Monoclinic Ag2Ga2S3Te from first principles

The starting structure is a calculated one, made by putting other elements into a structure from the Materials Project or the Crystallography Open Database and relaxing it with the learned potential PET-OMat.

Our DFT code relaxed the cell in HSE06, with our DFT code's soft PAW datasets, plane waves to 420 eV, Gaussian smearing of 0.02 eV, and energies, forces and stresses corrected to twice the k-points along each axis by r2SCAN's change. A copy was also relaxed with r2SCAN (our DFT code) and the machine-learned potential PET-OMat-S.

Computing times, on virtual CPUs of a shared AMD EPYC server
Method | k-points | One run
HSE06 (our DFT code) | 3×3×3 | 1.9 min on 1 CPU
r2SCAN (our DFT code) | 5×5×5 | 1.7 min on 1 CPU
MS2 (GPAW) | 5×5×5 | not given
OFR2 (VASP) | 5×5×5 | not given
revPBE0 (our DFT code) | 3×3×3 | 1.8 min on 1 CPU
PET-OMat-S | n/a | under 1 s on 1 CPU
One run is the wall time to compute the 8-atom cell from scratch, at fixed geometry with those k-points, plus any analysis of its bands, orbitals and charges, which differs between methods. Semilocal runs correct the energies, forces and stresses of HSE06 (our DFT code) and revPBE0 (our DFT code) for a coarse k-mesh, and a single run's time leaves them out.

Spin-orbit coupling is left out of the properties listed below, though the crystal holds Te. The formation energy's elemental references include the S8 molecule. The HSE06 k-mesh is coarse, which can put its gap about 0.05 eV off.

The crystal is monoclinic (C2). Its primitive cell in POSCAR format:
Ag2Ga2S3Te
1.0
-5.2988 -3.006 -2.9159
-5.2988 -3.006 2.9159
-0.2102 6.0457 0
S Ga Ag Te
3 2 2 1
Direct
0.7466 0.2534 0.5
0.5358 0.9649 0.7038
0.0351 0.4642 0.2962
0.6708 0.5893 0.3938
0.4107 0.3292 0.6062
0.1408 0.1378 0.8686
0.8622 0.8592 0.1314
0.2966 0.7034 0

At 0 K, HSE06 finds no imaginary vibration at the zone centre, though PBEsol in our DFT code finds a vibration that is very soft or unstable.

Band gap (eV): HSE06 gives 1.90, r2SCAN gives 1.33
Formation energy (eV/atom): HSE06 gives −0.558, r2SCAN gives −0.550, PET-OMat-S gives −0.436
Volume per atom (Å³): HSE06 gives 23.81, r2SCAN gives 23.54, PET-OMat-S gives 24.26
Bulk modulus (GPa): PET-OMat-S gives 52

In HSE06 the gap is direct. revPBE0 typically makes a semiconductor's gap 0.6 eV too wide. The hybrid revPBE0 in our DFT code disagrees on the band gap, giving 2.61 eV. All-electron WC in the program FLEUR disagrees on the band gap, giving 0.71 eV.